Relaxed structures: Rb2KGaF6

In Rb2KGaF6, every Rb atom was replaced by Cs or Tl. Each began in the structure of Rb2KGaF6, and the atoms and the lattice relaxed within its symmetry.

Rb2KGaF6 (Fm-3m), relaxed in HSE06 (VASP):
{"group": "Fm-3m", "cell": {"a": 8.885}, "sites": [["F", "24e", 0, 0, 0.2855], ["Ga", "4b", 0, 0, 0.5], ["K", "4a", 0, 0, 0], ["Rb", "8c", 0.25, 0.25, 0.25]]}

Rb2KGaF6 (Fm-3m), relaxed in PBEsol (VASP):
{"group": "Fm-3m", "cell": {"a": 8.796}, "sites": [["F", "24e", 0, 0, 0.2831], ["Ga", "4b", 0, 0, 0.5], ["K", "4a", 0, 0, 0], ["Rb", "8c", 0.25, 0.25, 0.25]]}

Rb2KGaF6 (Fm-3m), relaxed in r2SCAN (VASP):
{"group": "Fm-3m", "cell": {"a": 8.794}, "sites": [["F", "24e", 0, 0, 0.2836], ["Ga", "4b", 0, 0, 0.5], ["K", "4a", 0, 0, 0], ["Rb", "8c", 0.25, 0.25, 0.25]]}

Tl2KGaF6 (Fm-3m), unstable to distortion according to a learned potential, relaxed in HSE06 (VASP):
{"group": "Fm-3m", "cell": {"a": 8.898}, "sites": [["F", "24e", 0, 0, 0.2858], ["Ga", "4b", 0, 0, 0.5], ["K", "4a", 0, 0, 0], ["Tl", "8c", 0.25, 0.25, 0.25]]}

Tl2KGaF6 (Fm-3m), unstable to distortion according to a learned potential, relaxed in PBEsol (VASP):
{"group": "Fm-3m", "cell": {"a": 8.769}, "sites": [["F", "24e", 0, 0, 0.2828], ["Ga", "4b", 0, 0, 0.5], ["K", "4a", 0, 0, 0], ["Tl", "8c", 0.25, 0.25, 0.25]]}

Tl2KGaF6 (Fm-3m), unstable to distortion according to a learned potential, relaxed in r2SCAN (VASP):
{"group": "Fm-3m", "cell": {"a": 8.781}, "sites": [["F", "24e", 0, 0, 0.2836], ["Ga", "4b", 0, 0, 0.5], ["K", "4a", 0, 0, 0], ["Tl", "8c", 0.25, 0.25, 0.25]]}

Cs2KGaF6 (Fm-3m), held on the lattice of Rb2KGaF6, relaxed in HSE06 (VASP):
{"group": "Fm-3m", "cell": {"a": 8.885}, "sites": [["Cs", "8c", 0.25, 0.25, 0.25], ["F", "24e", 0, 0, 0.2858], ["Ga", "4b", 0, 0, 0.5], ["K", "4a", 0, 0, 0]]}

Cs2KGaF6 (Fm-3m), held on the lattice of Rb2KGaF6, relaxed in PBEsol (VASP):
{"group": "Fm-3m", "cell": {"a": 8.796}, "sites": [["Cs", "8c", 0.25, 0.25, 0.25], ["F", "24e", 0, 0, 0.2835], ["Ga", "4b", 0, 0, 0.5], ["K", "4a", 0, 0, 0]]}

Cs2KGaF6 (Fm-3m), held on the lattice of Rb2KGaF6, relaxed in r2SCAN (VASP):
{"group": "Fm-3m", "cell": {"a": 8.793}, "sites": [["Cs", "8c", 0.25, 0.25, 0.25], ["F", "24e", 0, 0, 0.284], ["Ga", "4b", 0, 0, 0.5], ["K", "4a", 0, 0, 0]]}
